Cubic Na3NbS4 from first principles

Na3NbS4 was built from Cu3TaS4 (P-43m) by replacing Cu by Na, then replacing Ta by Nb.

How was it computed?
VASP relaxed the cell in PBEsol, with PBE PAW potentials (Na_pv, S, Nb_sv), a 450 eV cutoff, Gaussian smearing of 0.02 eV. That geometry also served for the hybrid HSE06@PBE (GPAW). A copy was also relaxed with the machine-learned potential SevenNet-l3i5.

Computing times, on virtual CPUs of a shared Intel Xeon server
Method | k-points | One run
PBEsol (VASP) | 4×4×4 | not given
r2SCAN (GPAW) | 4×4×4 | 2.5 min on 2 CPUs
HSE06@PBE (GPAW) | 2×2×2 | 35 s on 2 CPUs
SevenNet-l3i5 | n/a | under 1 s on 1 CPU
One run is the wall time to compute the 8-atom cell from scratch, at fixed geometry with those k-points, plus any analysis of its bands, orbitals and charges, which differs between methods.

The formation energy's elemental references include the S8 molecule.

Where are the atoms?
The crystal is cubic (P-43m). Its primitive cell in JSON:
{"lattice_angstrom": [[-6.8574, 0.0, 0.0], [0.0, 0.0, 6.8574], [0.0, 6.8574, 0.0]], "species": ["S", "S", "S", "S", "Na", "Na", "Na", "Nb"], "fractional": [[0.8083, 0.8083, 0.8083], [0.1917, 0.1917, 0.8083], [0.1917, 0.8083, 0.1917], [0.8083, 0.1917, 0.1917], [0.0, 0.5, 0.0], [0.0, 0.0, 0.5], [0.5, 0.0, 0.0], [0.0, 0.0, 0.0]]}

What does the calculation predict?
Band gap (eV): PBEsol gives 2.86, HSE06@PBE gives 4.14
Formation energy (eV/atom): PBEsol gives −1.043, SevenNet-l3i5 gives −1.073
Volume per atom (Å³): PBEsol gives 40.31, SevenNet-l3i5 gives 41.27
Mean static permittivity: PBEsol gives 3.3
Bulk modulus (GPa): PBEsol gives 9, SevenNet-l3i5 gives 6

In PBEsol the gap is indirect; the valence edge is mainly S p; the conduction edge is mainly Nb d.

What is known of its stability?
At 0 K, PBEsol finds it unstable, with imaginary vibration at the zone centre (down to 32i cm⁻¹), though PBEsol in the program Quantum ESPRESSO finds no imaginary vibration at the zone centre.